RhCu2Al (F-43m)

RhCu2Al was derived from PtCu2Al (F-43m) by replacing Pt by Rh.

Structure relaxed by r2SCAN in the program VASP. Also run on that structure: RPA@r2SCAN (VASP). Relaxed separately: the hybrid HSE06 (VASP) and PBEsol (VASP).

Computing times, on virtual CPUs of a shared Intel Xeon server
Method | k-points | One run
r2SCAN (VASP) | 10×10×10 | not given
r2SCAN (GPAW) | 10×10×10 | 88 s on 2 CPUs
PBEsol (VASP) | 10×10×10 | not given
MS-PBEl (VASP) | 10×10×10 | not given
HSE06 (VASP) | 8×8×8 | not given
RPA@r2SCAN (VASP) | n/a | not given
One run is the wall time to compute the 4-atom cell from scratch, at fixed geometry with those k-points, plus any analysis of its bands, orbitals and charges, which differs between methods. HSE06 (VASP) takes its exact exchange from every second k-point along each axis. The RPA's time for a cell covers about twenty starts of its program, on the primitive cell and several k-meshes, which count as one run.

A machine-learned potential finds that this structure, once disturbed, distorts and gains at least 14 meV per atom. The RPA's numerical error is about 5 meV per atom in a crystal with a clear gap and 15 in one without, or at times three times that, so it doesn't resolve smaller differences. The Fermi velocity is from interpolated bands, which at times puts it 10 to 20% too low. HSE06 tends to make a metal's bands too wide and its moments too large, so a GGA is often nearer to measurement. The density of states is a broadened average over interpolated bands, and can be 20% or more from the value at the Fermi level itself.

The crystal is cubic (F-43m). Its primitive cell in extended XYZ format, in Å:
4
Lattice="0 2.9314 2.9314 2.9314 0 2.9314 2.9314 2.9314 0" pbc="T T T"
Al 1.466 1.466 1.466
Cu 0 0 0
Cu 4.397 4.397 4.397
Rh 2.931 2.931 2.931

Property | r2SCAN | HSE06 | PBEsol | RPA@r2SCAN
Formation energy (eV/atom) | −0.412 | −0.478 | −0.378 | −0.382
Volume per atom (Å³) | 12.59 | 12.72 | 12.49 | n/a
Density of states at E_F (states/eV per atom) | 0.41 | 0.30 | 0.43 | n/a
Highest phonon at Γ (cm⁻¹) | n/a | n/a | 306 | n/a
Mean Fermi velocity (10⁵ m/s) | 6.8 | 9.4 | 6.5 | n/a

It has no band gap in r2SCAN, and the states at the Fermi level are mainly Rh d and Cu d. It has none in HSE06 either.

At 0 K, PBEsol finds almost no stiffness against one strain.